Relaxed structures: Ta3NbS7Se

In Ta3NbS7Se, one Se atom in 4 was replaced by Cl, Sb or I. All runs used one cell of 48 atoms, in which the atoms and the lattice relaxed.

Cl substituting for Se in Ta3NbS7Se (P3m1), 1 in 4, relaxed in PBE+D3(BJ):
{"group": "P3m1", "cell": {"a": 6.621, "c": 23.641}, "sites": [["Cl", "1a", 0, 0, 0.4366], ["Nb", "1c", "2/3", "1/3", 0.6287], ["Nb", "3d", 0.1668, 0.3336, 0.629], ["S", "1a", 0, 0, 0.3079], ["S", "1a", 0, 0, 0.8093], ["S", "1a", 0, 0, 0.9415], ["S", "1b", "1/3", "2/3", 0.0573], ["S", "1b", "1/3", "2/3", 0.1898], ["S", "1b", "1/3", "2/3", 0.5628], ["S", "1b", "1/3", "2/3", 0.6952], ["S", "3d", 0.3325, 0.1662, 0.5625], ["S", "3d", 0.3331, 0.1665, 0.1897], ["S", "3d", 0.3331, 0.1666, 0.0575], ["S", "3d", 0.3338, 0.1669, 0.6948], ["S", "3d", 0.5, 0, 0.9416], ["S", "3d", 0.5001, 0.0001, 0.8093], ["S", "3d", 0.5014, 0.0028, 0.3039], ["Se", "3d", 0.5002, 0.0003, 0.4444], ["Ta", "1c", "2/3", "1/3", 0.1234], ["Ta", "1c", "2/3", "1/3", 0.3704], ["Ta", "1c", "2/3", "1/3", 0.8754], ["Ta", "3d", 0.1668, 0.3336, 0.8753], ["Ta", "3d", 0.1671, 0.3343, 0.1234], ["Ta", "3d", 0.1747, 0.3494, 0.3691]]}

Sb substituting for Se in Ta3NbS7Se (P3m1), 1 in 4, relaxed in PBE+D3(BJ):
{"group": "P3m1", "cell": {"a": 6.611, "c": 23.57}, "sites": [["Nb", "1c", "2/3", "1/3", 0.6283], ["Nb", "3d", 0.1711, 0.3422, 0.6291], ["S", "1a", 0, 0, 0.3018], ["S", "1a", 0, 0, 0.8086], ["S", "1a", 0, 0, 0.9414], ["S", "1b", "1/3", "2/3", 0.0569], ["S", "1b", "1/3", "2/3", 0.189], ["S", "1b", "1/3", "2/3", 0.5609], ["S", "1b", "1/3", "2/3", 0.6965], ["S", "3d", 0.0001, 0.5, 0.9413], ["S", "3d", 0.0064, 0.5032, 0.304], ["S", "3d", 0.3289, 0.1644, 0.5629], ["S", "3d", 0.3329, 0.1664, 0.6944], ["S", "3d", 0.3336, 0.1668, 0.1894], ["S", "3d", 0.3338, 0.1669, 0.0565], ["S", "3d", 0.5002, 0.0003, 0.8085], ["Sb", "1a", 0, 0, 0.4655], ["Se", "3d", 0.5014, 0.0029, 0.4431], ["Ta", "1c", "2/3", "1/3", 0.123], ["Ta", "1c", "2/3", "1/3", 0.3684], ["Ta", "1c", "2/3", "1/3", 0.8751], ["Ta", "3d", 0.1621, 0.3241, 0.3679], ["Ta", "3d", 0.1658, 0.3317, 0.1227], ["Ta", "3d", 0.1667, 0.3333, 0.8749]]}

I substituting for Se in Ta3NbS7Se (P3m1), 1 in 4, relaxed in PBE+D3(BJ):
{"group": "P3m1", "cell": {"a": 6.648, "c": 23.812}, "sites": [["I", "1a", 0, 0, 0.4478], ["Nb", "1c", "2/3", "1/3", 0.6321], ["Nb", "3d", 0.1691, 0.3382, 0.6312], ["S", "1a", 0, 0, 0.3071], ["S", "1a", 0, 0, 0.8108], ["S", "1a", 0, 0, 0.9416], ["S", "1b", "1/3", "2/3", 0.0569], ["S", "1b", "1/3", "2/3", 0.1882], ["S", "1b", "1/3", "2/3", 0.5645], ["S", "1b", "1/3", "2/3", 0.6973], ["S", "3d", 0.3315, 0.1658, 0.6964], ["S", "3d", 0.3327, 0.1664, 0.1881], ["S", "3d", 0.3331, 0.1665, 0.0574], ["S", "3d", 0.3343, 0.1671, 0.5662], ["S", "3d", 0.5001, 0.0002, 0.9417], ["S", "3d", 0.5001, 0.0002, 0.8107], ["S", "3d", 0.5024, 0.0049, 0.3007], ["Se", "3d", 0.5004, 0.0009, 0.4399], ["Ta", "1c", "2/3", "1/3", 0.1226], ["Ta", "1c", "2/3", "1/3", 0.3661], ["Ta", "1c", "2/3", "1/3", 0.8761], ["Ta", "3d", 0.1669, 0.3338, 0.8761], ["Ta", "3d", 0.1675, 0.3349, 0.1225], ["Ta", "3d", 0.1762, 0.3525, 0.3655]]}
